Relaxed structures: Zr6AgIn

In Zr6AgIn, one In atom in 4 was replaced by Mg or Ga. All runs used one cell of 32 atoms, in which the atoms and the lattice relaxed.

Zr6AgIn (Pm-3), relaxed in PBEsol:
{"group": "Pm-3", "cell": {"a": 5.518}, "sites": [["Ag", "1a", 0, 0, 0], ["In", "1b", 0.5, 0.5, 0.5], ["Zr", "6g", 0, 0.2472, 0.5]]}

Zr6AgIn (Pm-3), relaxed in r2SCAN+D3(BJ)-ATM+SOC:
{"group": "Pm-3", "cell": {"a": 5.566}, "sites": [["Ag", "1a", 0, 0, 0], ["In", "1b", 0.5, 0.5, 0.5], ["Zr", "6g", 0, 0.2467, 0.5]]}

Zr6AgIn (Pm-3), relaxed in HSE06:
{"group": "Pm-3", "cell": {"a": 5.588}, "sites": [["Ag", "1a", 0, 0, 0], ["In", "1b", 0.5, 0.5, 0.5], ["Zr", "6g", 0, 0.2465, 0.5]]}

Zr6AgIn (Pm-3), relaxed in HISS:
{"group": "Pm-3", "cell": {"a": 5.606}, "sites": [["Ag", "1a", 0, 0, 0], ["In", "1b", 0.5, 0.5, 0.5], ["Zr", "6g", 0, 0.246, 0.5]]}

Mg substituting for In in Zr6AgIn (Pm-3), 1 in 4, relaxed in r2SCAN:
{"group": "Im-3", "cell": {"a": 11.183}, "sites": [["Ag", "8c", 0.25, 0.25, 0.25], ["In", "6b", 0, 0, 0.5], ["Mg", "2a", 0, 0, 0], ["Zr", "24g", 0, 0.2506, 0.3735], ["Zr", "24g", 0, 0.2507, 0.1267]]}

Mg substituting for In in Zr6AgIn (Pm-3), 1 in 4, relaxed in PBEsol:
{"group": "Im-3", "cell": {"a": 11.04}, "sites": [["Ag", "8c", 0.25, 0.25, 0.25], ["In", "6b", 0, 0, 0.5], ["Mg", "2a", 0, 0, 0], ["Zr", "24g", 0, 0.2506, 0.3735], ["Zr", "24g", 0, 0.2508, 0.1265]]}

Mg substituting for In in Zr6AgIn (Pm-3), 1 in 4, relaxed in r2SCAN+D3(BJ)-ATM+SOC:
{"group": "Im-3", "cell": {"a": 11.136}, "sites": [["Ag", "8c", 0.25, 0.25, 0.25], ["In", "6b", 0, 0, 0.5], ["Mg", "2a", 0, 0, 0], ["Zr", "24g", 0, 0.2505, 0.1267], ["Zr", "24g", 0, 0.2507, 0.3733]]}

Mg substituting for In in Zr6AgIn (Pm-3), 1 in 4, relaxed in HSE06:
{"group": "Im-3", "cell": {"a": 11.182}, "sites": [["Ag", "8c", 0.25, 0.25, 0.25], ["In", "6b", 0, 0, 0.5], ["Mg", "2a", 0, 0, 0], ["Zr", "24g", 0, 0.2505, 0.1268], ["Zr", "24g", 0, 0.2507, 0.3733]]}

Mg substituting for In in Zr6AgIn (Pm-3), 1 in 4, relaxed in HISS:
{"group": "Im-3", "cell": {"a": 11.217}, "sites": [["Ag", "8c", 0.25, 0.25, 0.25], ["In", "6b", 0, 0, 0.5], ["Mg", "2a", 0, 0, 0], ["Zr", "24g", 0, 0.2505, 0.3732], ["Zr", "24g", 0, 0.2505, 0.1272]]}

Ga substituting for In in Zr6AgIn (Pm-3), 1 in 4, relaxed in r2SCAN:
{"group": "Im-3", "cell": {"a": 11.142}, "sites": [["Ag", "8c", 0.25, 0.25, 0.25], ["Ga", "2a", 0, 0, 0], ["In", "6b", 0, 0, 0.5], ["Zr", "24g", 0, 0.2462, 0.1255], ["Zr", "24g", 0, 0.2503, 0.3732]]}

Ga substituting for In in Zr6AgIn (Pm-3), 1 in 4, relaxed in PBEsol:
{"group": "Im-3", "cell": {"a": 11.001}, "sites": [["Ag", "8c", 0.25, 0.25, 0.25], ["Ga", "2a", 0, 0, 0], ["In", "6b", 0, 0, 0.5], ["Zr", "24g", 0, 0.246, 0.1254], ["Zr", "24g", 0, 0.2503, 0.3734]]}

Ga substituting for In in Zr6AgIn (Pm-3), 1 in 4, relaxed in r2SCAN+D3(BJ)-ATM+SOC:
{"group": "Im-3", "cell": {"a": 11.096}, "sites": [["Ag", "8c", 0.25, 0.25, 0.25], ["Ga", "2a", 0, 0, 0], ["In", "6b", 0, 0, 0.5], ["Zr", "24g", 0, 0.2462, 0.1256], ["Zr", "24g", 0, 0.2503, 0.3731]]}

Ga substituting for In in Zr6AgIn (Pm-3), 1 in 4, relaxed in HSE06:
{"group": "Im-3", "cell": {"a": 11.142}, "sites": [["Ag", "8c", 0.25, 0.25, 0.25], ["Ga", "2a", 0, 0, 0], ["In", "6b", 0, 0, 0.5], ["Zr", "24g", 0, 0.2465, 0.1258], ["Zr", "24g", 0, 0.2503, 0.373]]}

Ga substituting for In in Zr6AgIn (Pm-3), 1 in 4, relaxed in HISS:
{"group": "Im-3", "cell": {"a": 11.178}, "sites": [["Ag", "8c", 0.25, 0.25, 0.25], ["Ga", "2a", 0, 0, 0], ["In", "6b", 0, 0, 0.5], ["Zr", "24g", 0, 0.247, 0.126], ["Zr", "24g", 0, 0.2503, 0.3726]]}
